Relaxed structures: PbS

Films of PbS with (001) faces were cut to different thicknesses. Each has the bulk's composition, and bare surfaces. The in-plane lattice was held at the bulk's, and all atoms relaxed.

The (001) surface of PbS (Fm-3m), 17.7 Å film, relaxed in PBEsol (GPAW):
12
Lattice="4.1674 0 0 0 4.1674 0 0 0 27.7372" pbc="T T F"
S 2.084 0 6.594
Pb 0 2.084 6.55
Pb 2.084 0 9.347
S 0 2.084 9.286
Pb 0 2.084 12.432
S 2.084 0 12.489
S 0 2.084 15.248
Pb 2.084 0 15.305
Pb 0 2.084 18.391
S 2.084 0 18.451
S 0 2.084 21.143
Pb 2.084 0 21.187
